SrAgZnGe2 (I-4m2)

SrAgZnGe2 was derived from SrAgCuGe2 (I-4m2) by replacing Cu by Zn.

Our DFT code relaxed the cell in r2SCAN, with our DFT code's soft PAW datasets, plane waves to 500 eV, Gaussian smearing of 0.1 eV. A copy was also relaxed with PBEsol (our DFT code), the machine-learned potential PET-OMat-S and optPBE-vdW (VASP).

Computing times, on virtual CPUs of a shared Intel Xeon server
Method | k-points | One run
r2SCAN (our DFT code) | 9×9×9 | 2.4 min on 1 CPU
PBEsol (our DFT code) | 9×9×9 | 2.9 min on 1 CPU
optPBE-vdW (VASP) | 9×9×9 | not given
r2SCAN+SOC (our DFT code) | 9×9×9 | 9.3 min on 1 CPU
HSE06 (our DFT code) | 7×7×7 | 1.9 min on 6 CPUs
PET-OMat-S | n/a | 2.1 s on 1 CPU
One run is the wall time to compute the 5-atom cell from scratch, at fixed geometry with those k-points, plus any analysis of its bands, orbitals and charges, which differs between methods.

optPBE-vdW is a nonlocal van der Waals functional whose exchange was fitted to molecular dimers. The density of states is a broadened average over interpolated bands, and can be 20% or more from the value at the Fermi level itself.

Property | Method and value
Formation energy (eV/atom) | r2SCAN gives −0.404, PBEsol gives −0.406, PET-OMat-S gives −0.376, optPBE-vdW gives −0.379
Volume per atom (Å³) | r2SCAN gives 20.84, PBEsol gives 20.26, PET-OMat-S gives 21.53, optPBE-vdW gives 21.78
Bulk modulus (GPa) | PBEsol gives 68, PET-OMat-S gives 56
Density of states at E_F (states/eV per atom) | r2SCAN gives 0.21, PBEsol gives 0.23, optPBE-vdW gives 0.24
Shear modulus (GPa) | PBEsol gives 39, PET-OMat-S gives 29
Debye temperature from elasticity (K) | PBEsol gives 293, PET-OMat-S gives 257
Highest phonon at Γ (cm⁻¹) | r2SCAN gives 229, PBEsol gives 233, PET-OMat-S gives 219

It has no band gap in r2SCAN. It has none in HSE06 either.

At 0 K, r2SCAN finds no imaginary vibration at the zone centre.

The crystal is tetragonal, I-4m2 (No. 119), with a = 4.379 Å, c = 10.868 Å. Its sites are Zn 2c (0, 1/2, 1/4); Ge 4e (0, 0, 0.3849); Sr 2a (0, 0, 0); Ag 2d (1/2, 0, 1/4).